Relaxed structures: Ca2InN

The amount of C in Ca2InN was varied, by putting it in place of one N atom in cells of 32 and 16 atoms. In each cell the atoms and the lattice relaxed.

C substituting for N in Ca2InN (Cmcm), 12.5% C, relaxed in PBE (VASP):
32
Lattice="-7.0754 0.0002 5.0259 -7.0754 0.0002 -5.0259 5.3068 -10.206 0" pbc="T T T"
In -1.782 -9.388 -3.769
Ca -5.365 -5.752 -3.769
C -3.539 -3.993 -3.769
Ca -5.41 -2.422 -3.769
Ca -3.536 -7.715 -1.275
Ca -0.003 -7.729 -1.266
N -5.317 -6.151 -1.257
N -8.835 -6.143 -1.264
Ca -7.075 -4.468 -1.257
Ca 0.001 -4.469 -1.256
In -7.081 -0.779 -1.256
In -3.531 -0.844 -1.306
Ca -7.078 -7.729 -1.247
N -1.759 -6.144 -1.249
Ca -3.539 -4.484 -1.225
In -10.607 -0.844 -1.207
In 1.749 -9.453 1.256
In -5.277 -9.378 1.256
In -1.757 -9.381 1.256
Ca -8.791 -5.751 1.256
Ca -5.302 -5.753 1.256
Ca -1.771 -5.748 1.256
N -7.03 -4.077 1.256
N -3.539 -4.085 1.256
N -0.043 -4.07 1.256
Ca -5.286 -2.494 1.256
Ca -1.791 -2.492 1.256
Ca -8.737 -2.428 1.256
Ca -3.539 -4.484 3.738
Ca -3.536 -7.715 3.788
N -5.317 -6.151 3.77
In -7.081 -0.779 3.769

C substituting for N in Ca2InN (Cmcm), 25% C, relaxed in PBE (VASP):
16
Lattice="-3.5448 -0.0002 5.0312 -3.5448 -0.0002 -5.0312 -1.7731 -10.2907 0" pbc="T T T"
In -5.292 -9.505 -3.773
Ca -5.287 -5.816 -3.773
N -3.543 -4.112 -3.773
Ca -7.09 -7.779 -1.287
N -5.317 -6.214 -1.268
Ca -3.544 -4.529 -1.297
Ca -3.545 -7.779 -1.229
In -3.546 -0.816 -1.216
In -5.345 -9.444 1.258
Ca -5.349 -5.821 1.258
C -3.546 -4.052 1.258
Ca -5.383 -2.454 1.258
Ca -1.707 -2.452 1.258
In -3.546 -0.816 3.731
N -5.317 -6.214 3.784
Ca -3.544 -4.529 3.813
